Crystal record: TiCoNiGa (P4mm)

This crystal was derived from TiCoNiAl (P4mm; itself made from NiAl by substitution) by replacing Al by Ga.

VASP relaxed the cell in PBE, with PBE PAW potentials (Ti_sv, Co, Ni, Ga_d), a 450 eV cutoff, Gaussian smearing of 0.1 eV. That geometry also served for r2SCAN (VASP).

Computing times, on virtual CPUs of a shared server
Method | k-points | One run
PBE (VASP) | 12×12×7 | 2.3 min on 1 CPU
r2SCAN (VASP) | 12×12×7 | 5.6 min on 2 CPUs
One run is the wall time to compute the 4-atom cell from scratch, at fixed geometry with those k-points, plus any analysis of its bands, orbitals and charges, which differs between methods.

The plasma energy is the unscreened one, from the bands' slopes on the Fermi surface, which was sampled on a fine grid of its own, and not on the k-mesh. It is not the plasmon's energy, which is shifted by transitions between bands. Among metals that have been measured, Drude fits to optical data mostly come within 10% of such values for simple and noble metals. They are up to about 40% lower for transition metals and their compounds, and lower still for strongly correlated ones. The mean over directions is a root mean square. Bulk TiCoNiGa was computed with parallel spins. At its relaxed geometry under PBE, the lower of two antiparallel starts ends within 15 meV per magnetic atom, so the true order is left open.

The crystal is tetragonal (P4mm). Its primitive cell in fractional coordinates:
a, b, c = 3.03, 3.03, 5.612 Å; α, β, γ = 90°, 90°, 90°
Ga 0.5 0.5 0.7484
Ti 0.5 0.5 0.2449
Co 0 0 0.006
Ni 0 0 0.5007

Method | Formation energy (eV/atom) | Spin moment per atom (μB) | Volume per atom (Å³) | Drude plasma energy (mean over directions), in eV
PBE | −0.419 | 0.22 | 12.88 | 3.54
r2SCAN | n/a | 0.33 | n/a | n/a

It has no band gap in PBE, and the states at the Fermi level are mainly Co d, Ti d and Ni d. LDA in the program GPAW has no result, as it didn't converge within the allowed steps. The machine-learned potential SevenNet-0 has no result, as it relaxes the parent to another structure.